Computed properties of ZrTi2NbO8 (P-1)

ZrTi2NbO8 was derived from ZrTi3O8 (C2/m; itself made from TiO2 by substitution) by replacing 33.3% of the Ti by Hf in an ordered pattern, then replacing Hf by Nb.

The geometry is from PBE (VASP, 520 eV cutoff) under symmetry constraints. Single-point runs followed with r2SCAN+rVV10 (VASP). Values from the machine-learned potential SevenNet-0 follow a separate relaxation.

Computing times, on virtual CPUs of a shared server
Method | k-points | One run
PBE (VASP) | 6×6×6 | not given
LDA (VWN) (FLEUR) | 6×6×6 | 48 min on 8 CPUs
r2SCAN+rVV10 (VASP) | 6×6×6 | not given
SevenNet-0 | n/a | under 1 s on 1 CPU
One run is the wall time to compute the 12-atom cell from scratch, at fixed geometry with those k-points, plus any analysis of its bands, orbitals and charges, which differs between methods.

The density of states is a broadened average over interpolated bands, and can be 20% or more from the value at the Fermi level itself. The orbitals' densities at the program's own Fermi level add up to more than the PBE density of states. Two such values in three are over 10% too low, and some by half. PBE often misses the gap of magnetic compounds like this one. The spins were started parallel, and another order may lie lower.

The crystal is triclinic (P-1). Its primitive cell in POSCAR format:
ZrTi2NbO8
1.0
-2.2913 0.0378 -5.1855
-5.6608 0.0235 -0.041
-0.0291 4.7772 -0.021
O Nb Ti Zr
8 1 2 1
Direct
0.3492 0.3485 0.6814
0.1368 0.6632 0.1978
0.8632 0.3368 0.8022
0.1544 0.157 0.2994
0.8456 0.843 0.7006
0.6639 0.1371 0.1994
0.3361 0.8629 0.8006
0.6508 0.6515 0.3186
0 0.5 0.5
0 0 0
0.5 0 0.5
0.5 0.5 0

Property | Method and value
Formation energy (eV/atom) | PBE gives −3.003, SevenNet-0 gives −2.968
Spin moment per atom (μB) | PBE gives 0.06, r2SCAN+rVV10 gives 0.08
Volume per atom (Å³) | PBE gives 11.65, SevenNet-0 gives 11.79
Bulk modulus (GPa) | SevenNet-0 gives 196
Density of states within 0.4 eV of E_F (states/eV per atom) | PBE gives 0.34, r2SCAN+rVV10 gives 0.30

It has no band gap in PBE, and the states at the Fermi level are mainly Ti d and Nb d.

At 0 K, SevenNet-0 finds it unstable, with imaginary vibration at the zone centre (down to 109i cm⁻¹).